Relaxed structures: TaTiSi4

Biaxial strain was applied to TaTiSi4 in the (100) plane. Positive strain is tensile. Indices refer to the conventional cell of the ordered crystal (P2/c). The atoms and the rest of the lattice relaxed, so that the only stress is the imposed one.

TaTiSi4 (P2/c), relaxed in r2SCAN:
{"group": "P2/c", "cell": {"a": 4.785, "b": 8.293, "c": 4.917, "beta": 119.22}, "sites": [["Si", "2e", 0, 0.2235, 0.25], ["Si", "2e", 0, 0.4659, 0.75], ["Si", "2f", 0.5, 0.03, 0.25], ["Si", "2f", 0.5, 0.2889, 0.75], ["Ta", "2e", 0, 0.1262, 0.75], ["Ti", "2f", 0.5, 0.3743, 0.25]]}

TaTiSi4 (P2/c), relaxed in PBEsol:
{"group": "P2/c", "cell": {"a": 4.771, "b": 8.238, "c": 4.909, "beta": 119.17}, "sites": [["Si", "2e", 0, 0.2222, 0.25], ["Si", "2e", 0, 0.4649, 0.75], ["Si", "2f", 0.5, 0.0318, 0.25], ["Si", "2f", 0.5, 0.2905, 0.75], ["Ta", "2e", 0, 0.126, 0.75], ["Ti", "2f", 0.5, 0.3743, 0.25]]}

TaTiSi4 (P2/c), relaxed in HSE06:
{"group": "P2/c", "cell": {"a": 4.777, "b": 8.295, "c": 4.904, "beta": 119.24}, "sites": [["Si", "2e", 0, 0.2231, 0.25], ["Si", "2e", 0, 0.4656, 0.75], ["Si", "2f", 0.5, 0.0307, 0.25], ["Si", "2f", 0.5, 0.2896, 0.75], ["Ta", "2e", 0, 0.1264, 0.75], ["Ti", "2f", 0.5, 0.3744, 0.25]]}

TaTiSi4 (P2/c), -1.5% biaxial strain in the (100) plane, relaxed in r2SCAN:
{"group": "P2/c", "cell": {"a": 4.785, "b": 8.168, "c": 4.843, "beta": 118.52}, "sites": [["Si", "2e", 0, 0.2249, 0.25], ["Si", "2e", 0, 0.4633, 0.75], ["Si", "2f", 0.5, 0.0333, 0.25], ["Si", "2f", 0.5, 0.2879, 0.75], ["Ta", "2e", 0, 0.124, 0.75], ["Ti", "2f", 0.5, 0.3765, 0.25]]}

TaTiSi4 (P2/c), -1.5% biaxial strain in the (100) plane, relaxed in PBEsol:
{"group": "P2/c", "cell": {"a": 4.774, "b": 8.115, "c": 4.835, "beta": 118.46}, "sites": [["Si", "2e", 0, 0.224, 0.25], ["Si", "2e", 0, 0.4624, 0.75], ["Si", "2f", 0.5, 0.035, 0.25], ["Si", "2f", 0.5, 0.289, 0.75], ["Ta", "2e", 0, 0.1238, 0.75], ["Ti", "2f", 0.5, 0.3765, 0.25]]}

TaTiSi4 (P2/c), -1.5% biaxial strain in the (100) plane, relaxed in HSE06:
{"group": "P2/c", "cell": {"a": 4.778, "b": 8.17, "c": 4.831, "beta": 118.55}, "sites": [["Si", "2e", 0, 0.2244, 0.25], ["Si", "2e", 0, 0.4631, 0.75], ["Si", "2f", 0.5, 0.034, 0.25], ["Si", "2f", 0.5, 0.2886, 0.75], ["Ta", "2e", 0, 0.1241, 0.75], ["Ti", "2f", 0.5, 0.3766, 0.25]]}

TaTiSi4 (P2/c), -0.75% biaxial strain in the (100) plane, relaxed in r2SCAN:
{"group": "P2/c", "cell": {"a": 4.785, "b": 8.23, "c": 4.88, "beta": 118.87}, "sites": [["Si", "2e", 0, 0.2242, 0.25], ["Si", "2e", 0, 0.4646, 0.75], ["Si", "2f", 0.5, 0.0316, 0.25], ["Si", "2f", 0.5, 0.2885, 0.75], ["Ta", "2e", 0, 0.1251, 0.75], ["Ti", "2f", 0.5, 0.3754, 0.25]]}

TaTiSi4 (P2/c), -0.75% biaxial strain in the (100) plane, relaxed in PBEsol:
{"group": "P2/c", "cell": {"a": 4.772, "b": 8.176, "c": 4.872, "beta": 118.82}, "sites": [["Si", "2e", 0, 0.223, 0.25], ["Si", "2e", 0, 0.4636, 0.75], ["Si", "2f", 0.5, 0.0334, 0.25], ["Si", "2f", 0.5, 0.2898, 0.75], ["Ta", "2e", 0, 0.1249, 0.75], ["Ti", "2f", 0.5, 0.3754, 0.25]]}

TaTiSi4 (P2/c), -0.75% biaxial strain in the (100) plane, relaxed in HSE06:
{"group": "P2/c", "cell": {"a": 4.777, "b": 8.232, "c": 4.867, "beta": 118.9}, "sites": [["Si", "2e", 0, 0.2237, 0.25], ["Si", "2e", 0, 0.4643, 0.75], ["Si", "2f", 0.5, 0.0323, 0.25], ["Si", "2f", 0.5, 0.2892, 0.75], ["Ta", "2e", 0, 0.1252, 0.75], ["Ti", "2f", 0.5, 0.3755, 0.25]]}

TaTiSi4 (P2/c), +0.75% biaxial strain in the (100) plane, relaxed in r2SCAN:
{"group": "P2/c", "cell": {"a": 4.785, "b": 8.354, "c": 4.954, "beta": 119.56}, "sites": [["Si", "2e", 0, 0.223, 0.25], ["Si", "2e", 0, 0.4672, 0.75], ["Si", "2f", 0.5, 0.0284, 0.25], ["Si", "2f", 0.5, 0.2892, 0.75], ["Ta", "2e", 0, 0.1273, 0.75], ["Ti", "2f", 0.5, 0.3732, 0.25]]}

TaTiSi4 (P2/c), +0.75% biaxial strain in the (100) plane, relaxed in PBEsol:
{"group": "P2/c", "cell": {"a": 4.771, "b": 8.3, "c": 4.946, "beta": 119.51}, "sites": [["Si", "2e", 0, 0.2215, 0.25], ["Si", "2e", 0, 0.466, 0.75], ["Si", "2f", 0.5, 0.0303, 0.25], ["Si", "2f", 0.5, 0.291, 0.75], ["Ta", "2e", 0, 0.1272, 0.75], ["Ti", "2f", 0.5, 0.3732, 0.25]]}

TaTiSi4 (P2/c), +0.75% biaxial strain in the (100) plane, relaxed in HSE06:
{"group": "P2/c", "cell": {"a": 4.776, "b": 8.356, "c": 4.941, "beta": 119.58}, "sites": [["Si", "2e", 0, 0.2226, 0.25], ["Si", "2e", 0, 0.4669, 0.75], ["Si", "2f", 0.5, 0.029, 0.25], ["Si", "2f", 0.5, 0.2899, 0.75], ["Ta", "2e", 0, 0.1276, 0.75], ["Ti", "2f", 0.5, 0.3732, 0.25]]}

TaTiSi4 (P2/c), +1.5% biaxial strain in the (100) plane, relaxed in r2SCAN:
{"group": "P2/c", "cell": {"a": 4.784, "b": 8.417, "c": 4.991, "beta": 119.88}, "sites": [["Si", "2e", 0, 0.2227, 0.25], ["Si", "2e", 0, 0.4684, 0.75], ["Si", "2f", 0.5, 0.0269, 0.25], ["Si", "2f", 0.5, 0.2893, 0.75], ["Ta", "2e", 0, 0.1286, 0.75], ["Ti", "2f", 0.5, 0.372, 0.25]]}

TaTiSi4 (P2/c), +1.5% biaxial strain in the (100) plane, relaxed in PBEsol:
{"group": "P2/c", "cell": {"a": 4.77, "b": 8.362, "c": 4.982, "beta": 119.85}, "sites": [["Si", "2e", 0, 0.2209, 0.25], ["Si", "2e", 0, 0.4672, 0.75], ["Si", "2f", 0.5, 0.0288, 0.25], ["Si", "2f", 0.5, 0.2914, 0.75], ["Ta", "2e", 0, 0.1284, 0.75], ["Ti", "2f", 0.5, 0.372, 0.25]]}

TaTiSi4 (P2/c), +1.5% biaxial strain in the (100) plane, relaxed in HSE06:
{"group": "P2/c", "cell": {"a": 4.776, "b": 8.419, "c": 4.978, "beta": 119.91}, "sites": [["Si", "2e", 0, 0.2223, 0.25], ["Si", "2e", 0, 0.4682, 0.75], ["Si", "2f", 0.5, 0.0274, 0.25], ["Si", "2f", 0.5, 0.2901, 0.75], ["Ta", "2e", 0, 0.129, 0.75], ["Ti", "2f", 0.5, 0.3719, 0.25]]}

TaTiSi4 (P2/c), +1.5% biaxial strain in the (100) plane, other dimensions held, relaxed in r2SCAN:
{"group": "P2/c", "cell": {"a": 4.802, "b": 8.417, "c": 4.991, "beta": 119.58}, "sites": [["Si", "2e", 0, 0.2233, 0.25], ["Si", "2e", 0, 0.4677, 0.75], ["Si", "2f", 0.5, 0.0276, 0.25], ["Si", "2f", 0.5, 0.2885, 0.75], ["Ta", "2e", 0, 0.1277, 0.75], ["Ti", "2f", 0.5, 0.3728, 0.25]]}

TaTiSi4 (P2/c), +1.5% biaxial strain in the (100) plane, other dimensions held, relaxed in PBEsol:
{"group": "P2/c", "cell": {"a": 4.789, "b": 8.362, "c": 4.982, "beta": 119.53}, "sites": [["Si", "2e", 0, 0.2215, 0.25], ["Si", "2e", 0, 0.4664, 0.75], ["Si", "2f", 0.5, 0.0297, 0.25], ["Si", "2f", 0.5, 0.2905, 0.75], ["Ta", "2e", 0, 0.1275, 0.75], ["Ti", "2f", 0.5, 0.3729, 0.25]]}

TaTiSi4 (P2/c), +1.5% biaxial strain in the (100) plane, other dimensions held, relaxed in HSE06:
{"group": "P2/c", "cell": {"a": 4.794, "b": 8.419, "c": 4.978, "beta": 119.6}, "sites": [["Si", "2e", 0, 0.2229, 0.25], ["Si", "2e", 0, 0.4674, 0.75], ["Si", "2f", 0.5, 0.0282, 0.25], ["Si", "2f", 0.5, 0.2892, 0.75], ["Ta", "2e", 0, 0.128, 0.75], ["Ti", "2f", 0.5, 0.3728, 0.25]]}
